Relaxed structures: TaNb2N3

In strained TaNb2N3, one Nb atom in 8 was replaced by V, W or Bi. All runs used one cell of 24 atoms, in which the atoms and the lattice normal to the strained plane relaxed.

TaNb2N3 (P-6m2), under +1.5% of biaxial strain in the (0001) plane, relaxed in PBEsol (VASP):
{"group": "P-6m2", "cell": {"a": 2.975, "c": 8.543}, "sites": [["N", "1a", 0, 0, 0], ["N", "2g", 0, 0, 0.3341], ["Nb", "2i", "2/3", "1/3", 0.1664], ["Ta", "1f", "2/3", "1/3", 0.5]]}

V substituting for Nb in TaNb2N3 (P-6m2), under +1.5% of biaxial strain in the (0001) plane, 1 in 8, relaxed in PBEsol (VASP):
{"group": "P3m1", "cell": {"a": 5.95, "c": 8.477}, "sites": [["N", "1b", "1/3", "2/3", 0.3341], ["N", "1b", "1/3", "2/3", 0.6667], ["N", "1b", "1/3", "2/3", 0.9993], ["N", "3d", 0.3296, 0.1648, 0.9969], ["N", "3d", 0.3303, 0.1651, 0.6688], ["N", "3d", 0.3317, 0.1659, 0.3342], ["Nb", "1a", 0, 0, 0.163], ["Nb", "3d", 0.5, 0, 0.1657], ["Nb", "3d", 0.5006, 0.0012, 0.8337], ["Ta", "1a", 0, 0, 0.5034], ["Ta", "3d", 0.5, 0, 0.5007], ["V", "1a", 0, 0, 0.8335]]}

W substituting for Nb in TaNb2N3 (P-6m2), under +1.5% of biaxial strain in the (0001) plane, 1 in 8, relaxed in PBEsol (VASP):
{"group": "P3m1", "cell": {"a": 5.95, "c": 8.521}, "sites": [["N", "1b", "1/3", "2/3", 0], ["N", "1b", "1/3", "2/3", 0.3345], ["N", "1b", "1/3", "2/3", 0.6658], ["N", "3d", 0.3298, 0.1649, 0.9973], ["N", "3d", 0.3303, 0.1651, 0.6682], ["N", "3d", 0.3325, 0.1662, 0.3344], ["Nb", "1a", 0, 0, 0.1661], ["Nb", "3d", 0.0001, 0.5, 0.8337], ["Nb", "3d", 0.0008, 0.5004, 0.1662], ["Ta", "1a", 0, 0, 0.5002], ["Ta", "3d", 0.0008, 0.5004, 0.5002], ["W", "1a", 0, 0, 0.8335]]}

Bi substituting for Nb in TaNb2N3 (P-6m2), under +1.5% of biaxial strain in the (0001) plane, 1 in 8, relaxed in PBEsol (VASP):
{"group": "P3m1", "cell": {"a": 5.95, "c": 8.698}, "sites": [["Bi", "1a", 0, 0, 0.8347], ["N", "1b", "1/3", "2/3", 0.3342], ["N", "1b", "1/3", "2/3", 0.6677], ["N", "1b", "1/3", "2/3", 0.9968], ["N", "3d", 0.3356, 0.1678, 0.3342], ["N", "3d", 0.3527, 0.1764, 0.6503], ["N", "3d", 0.3547, 0.1773, 0.0159], ["Nb", "1a", 0, 0, 0.171], ["Nb", "3d", 0.5001, 0.0003, 0.8335], ["Nb", "3d", 0.5012, 0.0023, 0.1686], ["Ta", "1a", 0, 0, 0.4956], ["Ta", "3d", 0.5008, 0.0017, 0.4976]]}
